Relaxed structures: MgScPd4Ga2

Films of MgScPd4Ga2 with (10-10) faces were cut to different thicknesses. Each has the bulk's composition, and bare surfaces. Indices refer to the conventional cell of the ordered crystal (R-3m). On the cubic axes of the simpler crystal in which Mg and Sc aren't told apart, (10-10) is of the type {211}. The in-plane lattice was held at the bulk's, and all atoms relaxed.

MgScPd4Ga2 (R-3m), relaxed in PBEsol:
{"group": "R-3m", "cell": {"a": 4.421, "c": 21.498}, "sites": [["Ga", "6c", 0, 0, 0.2497], ["Mg", "3b", 0, 0, 0.5], ["Pd", "6c", 0, 0, 0.1253], ["Pd", "6c", 0, 0, 0.3757], ["Sc", "3a", 0, 0, 0]]}

The (10-10) surface of MgScPd4Ga2 (R-3m), 3.8 Å film, relaxed in r2SCAN:
24
Lattice="21.6153 0 0 0 4.4465 0 0 0 15.553" pbc="T T F"
Mg 17.908 2.223 6.202
Sc 7.278 2.223 6.509
Pd 15.189 2.223 6.485
Ga 1.812 2.223 6.618
Pd 4.527 2.223 6.651
Pd 20.888 2.223 6.667
Ga 12.587 2.223 6.772
Pd 10.017 2.223 6.997
Ga 19.838 0 7.625
Pd 17.177 0 7.709
Pd 0.836 0 7.759
Mg 3.603 0 7.776
Pd 6.369 0 7.794
Pd 11.643 0 7.844
Sc 14.41 0 7.776
Ga 8.983 0 7.928
Pd 18.803 2.223 8.556
Ga 16.234 2.223 8.781
Pd 2.678 2.223 8.902
Ga 5.393 2.223 8.935
Pd 7.932 2.223 8.886
Sc 21.542 2.223 9.044
Pd 13.631 2.223 9.068
Mg 10.912 2.223 9.351

The (10-10) surface of MgScPd4Ga2 (R-3m), 3.8 Å film, relaxed in PBEsol:
24
Lattice="21.4986 0 0 0 4.4213 0 0 0 15.553" pbc="T T F"
Mg 17.812 2.211 6.185
Sc 7.234 2.211 6.489
Pd 15.114 2.211 6.503
Ga 1.8 2.211 6.615
Pd 4.508 2.211 6.656
Pd 20.778 2.211 6.698
Ga 12.519 2.211 6.755
Pd 9.973 2.211 7.006
Ga 19.727 0 7.641
Pd 17.08 0 7.71
Pd 0.831 0 7.781
Mg 3.583 0 7.776
Pd 6.335 0 7.772
Pd 11.585 0 7.843
Sc 14.332 0 7.776
Ga 8.937 0 7.912
Pd 18.692 2.211 8.547
Ga 16.146 2.211 8.798
Pd 2.659 2.211 8.897
Ga 5.366 2.211 8.938
Pd 7.886 2.211 8.855
Pd 13.551 2.211 9.05
Sc 21.431 2.211 9.064
Mg 10.853 2.211 9.368

The (10-10) surface of MgScPd4Ga2 (R-3m), 5.1 Å film, relaxed in r2SCAN:
32
Lattice="21.6153 0 0 0 4.4465 0 0 0 16.8295" pbc="T T F"
Sc 7.394 2.223 6.554
Pd 15.349 2.223 6.631
Mg 18.069 2.223 6.572
Ga 1.864 2.223 6.65
Pd 4.7 2.223 6.679
Ga 12.622 2.223 6.72
Pd 20.911 2.223 6.902
Pd 10.085 2.223 7.106
Mg 3.581 0 7.161
Sc 14.369 0 7.504
Pd 0.959 0 7.646
Pd 6.374 0 7.669
Ga 8.998 0 7.717
Ga 19.867 0 7.714
Pd 11.691 0 7.78
Pd 17.133 0 7.774
Pd 2.719 2.223 9.05
Ga 5.412 2.223 9.112
Ga 16.158 2.223 9.115
Pd 18.892 2.223 9.055
Pd 8.037 2.223 9.161
Pd 13.452 2.223 9.183
Sc 0.041 2.223 9.326
Pd 4.325 0 9.723
Mg 10.829 2.223 9.668
Pd 15.115 0 9.928
Ga 1.788 0 10.11
Pd 9.711 0 10.15
Ga 12.546 0 10.179
Pd 20.676 0 10.199
Sc 7.016 0 10.276
Mg 17.957 0 10.257

The (10-10) surface of MgScPd4Ga2 (R-3m), 5.1 Å film, relaxed in PBEsol:
32
Lattice="21.4986 0 0 0 4.4213 0 0 0 16.8295" pbc="T T F"
Mg 17.958 2.211 6.542
Ga 1.843 2.211 6.645
Sc 7.347 2.211 6.552
Pd 4.686 2.211 6.705
Ga 12.549 2.211 6.732
Pd 15.26 2.211 6.664
Pd 20.789 2.211 6.897
Pd 10.025 2.211 7.112
Mg 3.55 0 7.162
Sc 14.279 0 7.522
Pd 0.93 0 7.647
Pd 6.332 0 7.688
Ga 8.937 0 7.702
Ga 19.747 0 7.707
Pd 11.611 0 7.795
Pd 17.038 0 7.8
Pd 2.721 2.211 9.035
Pd 18.793 2.211 9.029
Ga 5.396 2.211 9.128
Pd 8 2.211 9.141
Ga 16.084 2.211 9.123
Pd 13.403 2.211 9.183
Sc 0.054 2.211 9.308
Pd 4.308 0 9.717
Mg 10.783 2.211 9.668
Pd 15.042 0 9.932
Ga 1.783 0 10.097
Pd 9.647 0 10.124
Ga 12.49 0 10.185
Pd 20.571 0 10.166
Sc 6.985 0 10.277
Mg 17.874 0 10.288

The (10-10) surface of MgScPd4Ga2 (R-3m), 6.4 Å film, relaxed in r2SCAN:
40
Lattice="21.6153 0 0 0 4.4465 0 0 0 18.106" pbc="T T F"
Sc 7.248 2.223 6.487
Mg 17.997 2.223 6.485
Ga 12.647 2.223 6.622
Pd 15.281 2.223 6.574
Ga 1.903 2.223 6.692
Pd 10.026 2.223 6.694
Pd 20.871 2.223 6.678
Pd 4.607 2.223 6.809
Mg 3.629 0 7.63
Sc 14.404 0 7.646
Pd 0.964 0 7.74
Ga 9.059 0 7.673
Pd 11.717 0 7.714
Ga 19.908 0 7.678
Pd 6.386 0 7.816
Pd 17.182 0 7.88
Pd 8.123 2.223 8.941
Ga 16.165 2.223 8.946
Pd 18.907 2.223 8.939
Sc 0 2.223 9.053
Mg 10.808 2.223 9.053
Pd 2.709 2.223 9.167
Ga 5.45 2.223 9.16
Pd 13.492 2.223 9.165
Pd 4.433 0 10.226
Pd 15.229 0 10.29
Ga 1.708 0 10.428
Pd 9.899 0 10.392
Ga 12.556 0 10.433
Pd 20.651 0 10.366
Sc 7.211 0 10.46
Mg 17.987 0 10.476
Pd 17.008 2.223 11.297
Pd 0.745 2.223 11.428
Pd 11.589 2.223 11.412
Ga 19.712 2.223 11.414
Pd 6.335 2.223 11.532
Ga 8.969 2.223 11.484
Mg 3.619 2.223 11.621
Sc 14.367 2.223 11.619

The (10-10) surface of MgScPd4Ga2 (R-3m), 6.4 Å film, relaxed in PBEsol:
40
Lattice="21.4986 0 0 0 4.4213 0 0 0 18.106" pbc="T T F"
Sc 7.209 2.211 6.486
Mg 17.889 2.211 6.467
Ga 12.576 2.211 6.631
Pd 15.19 2.211 6.599
Ga 1.887 2.211 6.702
Pd 9.966 2.211 6.705
Pd 20.75 2.211 6.695
Pd 4.592 2.211 6.811
Mg 3.599 0 7.628
Pd 0.941 0 7.741
Ga 9.002 0 7.686
Pd 11.638 0 7.716
Sc 14.316 0 7.661
Ga 19.792 0 7.704
Pd 6.346 0 7.822
Pd 17.079 0 7.887
Pd 8.072 2.211 8.934
Pd 18.791 2.211 8.929
Ga 16.08 2.211 8.953
Sc 0 2.211 9.053
Mg 10.749 2.211 9.053
Pd 2.707 2.211 9.177
Ga 5.419 2.211 9.153
Pd 13.427 2.211 9.172
Pd 4.419 0 10.219
Pd 15.153 0 10.284
Ga 1.707 0 10.402
Sc 7.183 0 10.445
Pd 9.861 0 10.39
Ga 12.497 0 10.42
Pd 20.557 0 10.365
Mg 17.9 0 10.478
Pd 16.907 2.211 11.295
Pd 0.749 2.211 11.411
Pd 11.533 2.211 11.401
Ga 19.611 2.211 11.404
Pd 6.309 2.211 11.507
Ga 8.923 2.211 11.475
Mg 3.61 2.211 11.638
Sc 14.29 2.211 11.62
